Orthorhombic Mo2Sn3Sb from first principles

Mo2Sn3Sb was derived from MoSn2 (I4/mcm) by replacing 25% of the Sn by Pb in an ordered pattern, then replacing Pb by Sb.

Our DFT code relaxed the cell in r2SCAN, with our DFT code's soft PAW datasets, plane waves to 500 eV, Gaussian smearing of 0.1 eV. A copy was also relaxed with the hybrid HSE06 (our DFT code), PBEsol (our DFT code) and the machine-learned potential PET-OMat-S.

Computing times, on virtual CPUs of a shared AMD EPYC server
Method | k-points | One run
r2SCAN (our DFT code) | 8×8×8 | 1.7 min on 1 CPU
PBEsol (our DFT code) | 8×8×8 | 52 s on 1 CPU
rSCAN (VASP) | 8×8×8 | not given
HSEsol (our DFT code) | 7×7×7 | 57 s on 6 CPUs
HSE06 (our DFT code) | 7×7×7 | 60 s on 6 CPUs
PET-OMat-S | n/a | under 1 s on 1 CPU
One run is the wall time to compute the 6-atom cell from scratch, at fixed geometry with those k-points, plus any analysis of its bands, orbitals and charges, which differs between methods.

HSE06 tends to make a metal's bands too wide and its moments too large, so a GGA is often nearer to measurement. The density of states is a broadened average over interpolated bands, and can be 20% or more from the value at the Fermi level itself.

data_Mo2Sn3Sb
_symmetry_space_group_name_H-M 'Fmm2'
_symmetry_Int_Tables_number 42
_cell_length_a 5.494
_cell_length_b 9.438
_cell_length_c 9.595
_cell_angle_alpha 90
_cell_angle_beta 90
_cell_angle_gamma 90
loop_
_atom_site_label
_atom_site_fract_x
_atom_site_fract_y
_atom_site_fract_z
Mo1 0.25 0.25 0.2496
Sb1 0 0 0.8452
Sn1 0 0 0.1543
Sn2 0 0.3453 0.0006

Property | r2SCAN | HSE06 | PBEsol | PET-OMat-S
Formation energy (eV/atom) | 0.045 | −0.013 | −0.059 | 0.022
Volume per atom (Å³) | 20.73 | 20.35 | 20.27 | 21.04
Bulk modulus (GPa) | n/a | n/a | 133 | 116
Density of states at E_F (states/eV per atom) | 0.46 | 0.32 | 0.50 | n/a
Shear modulus (GPa) | n/a | n/a | 81 | 74
Debye temperature from elasticity (K) | n/a | n/a | 361 | 346
Highest phonon at Γ (cm⁻¹) | 223 | 236 | 224 | 226

It has no band gap in r2SCAN, and the states at the Fermi level are mainly Mo d. It has none in HSEsol or HSE06 either.

At 0 K, r2SCAN finds no imaginary vibration at the zone centre. In r2SCAN it is unstable against its elements.